Magnetic moments of LaCo10Ga3 (Fmm2)

The starting structure is Materials Project mp-1223198.

VASP relaxed the atoms and the lattice in PBE, with PBE PAW potentials (Co, Ga_d, La), a 520 eV cutoff, Gaussian smearing of 0.1 eV and 4×4×4 k-points along the computed cell's own vectors. The spins are collinear and spin–orbit coupling is left out, so no moment has an orbital part. An atom's moment is the part within a sphere round it, so the atoms' moments needn't add up to the cell's. In a test, such moments on V to Ni lay typically 0.2 to 0.4 μB from measured ordered moments.

Computing times, on virtual CPUs of a shared server
Method | k-points | Work | Runs | Total CPU time
PBE (VASP) | 4×4×4 | 1 cell of 28 atoms, relaxed | 2 | 5.5 h
A total includes any relaxation, mostly from another method's geometry, and further runs for band edges, spin states, other properties or references, whose cells and meshes can differ.

The PBE formation energy is against the pure elements, each relaxed by the same method, and has no fitted corrections. In a test on known compounds, such values lay typically 0.05 eV per atom from measured enthalpies, and over 0.18 in one case of ten. It doesn't show whether the crystal is stable against other compounds.

The crystal is orthorhombic, Fmm2 (No. 42), with a = 11.272 Å, b = 11.356 Å, c = 11.627 Å. These and the sites are of the conventional cell, and the computed one has 28 atoms.

Element | Site | Position | Spin moment in PBE (μB)
Co | 16e | 0.1806, 0.1196, 0.0031 | 1.42
Co | 16e | 0.1195, 0.3197, 0.0008 | 1.41
Co | 4a | 0, 0, 0.0017 | 1.08
Co | 4a | 0, 0, 0.5009 | 0.82
Co | 8c | 0, 0.3797, 0.1741 | 1.12
Co | 8d | 0.1092, 0, 0.1736 | 1.15
Co | 8c | 0, 0.1161, 0.3203 | 1.13
Co | 8d | 0.3877, 0, 0.3254 | 0.88
Co | 8c | 0, 0.1773, 0.1180 | 1.62
Ga | 8d | 0.3212, 0, 0.1265 | −0.08
Ga | 8c | 0, 0.3201, 0.3788 | −0.08
Ga | 8d | 0.1795, 0, 0.3758 | −0.09
La | 8b | 1/4, 1/4, 0.2483 | −0.14

Property | Method and value
Net spin moment of the 28-atom cell | PBE gives 23.31 μB
Formation energy | PBE gives −0.179 eV/atom
Volume | PBE gives 13.29 Å³ per atom

In PBE the state given has parallel spins, and no gap or one of under 0.1 eV. Its spins started with sizes of 2.5 μB on Co. The crystal was relaxed from a start with parallel spins. No other order was tried, so the true one is left open. The relaxation kept the symmetry of the atoms and their starting spins. Any distortions of under 0.02 Å were then averaged out.